Pb3GeSi14C2 (Pm)

Pb3GeSi14C2 was built from Sn2Si7C (R3m; itself made from Si by substitution) by replacing Sn by Ge, then replacing 75% of the Ge by Pb in an ordered pattern.

r2SCAN: meta-GGA DFT (VASP), gave the structure
PET-MAD-S 1.6: machine-learned potential, relaxed for itself

Computing times, on virtual CPUs of a shared Intel Xeon server
Method | k-points | One run
r2SCAN (VASP) | 9×5×2 | not given
r2SCAN (GPAW) | 9×5×2 | 12 min on 8 CPUs
HSE06 (VASP) | 10×6×2 | not given
PET-MAD-S 1.6 | n/a | under 1 s on 1 CPU
One run is the wall time to compute the 20-atom cell from scratch, at fixed geometry with those k-points, plus any analysis of its bands, orbitals and charges, which differs between methods. HSE06 (VASP) takes its exact exchange from every second k-point along each axis.

The formation energy's elemental references include diamond-cubic C.

The crystal is monoclinic (Pm). Its primitive cell in POSCAR format:
Pb3GeSi14C2
1.0
3.8601 0 0
0 -6.7201 0.0035
0 2.2482 -15.9737
C Si Pb Ge
2 14 3 1
Direct
0 0.2867 0.7567
0.5 0.7184 0.7612
0 0.6906 0.0764
0.5 0.1914 0.068
0.5 0.9574 0.3613
0 0.4511 0.3646
0 0.1058 0.3125
0.5 0.6053 0.3182
0 0.8499 0.5511
0.5 0.357 0.5655
0.5 0.0095 0.5096
0 0.4999 0.5125
0.5 0.1391 0.9215
0 0.6414 0.932
0 0.2982 0.8742
0.5 0.7828 0.8783
0 0.0527 0.1467
0.5 0.5461 0.152
0 0.9003 0.718
0.5 0.4165 0.7196

Method | Formation energy (eV/atom) | Volume per atom (Å³) | Bulk modulus (GPa)
r2SCAN | 0.360 | 20.72 | n/a
PET-MAD-S 1.6 | 0.373 | 20.83 | 77

It has no band gap in r2SCAN. It has none in HSE06 either.

At 0 K, PET-MAD-S 1.6 finds no imaginary vibration at the zone centre. In r2SCAN it is unstable against its elements.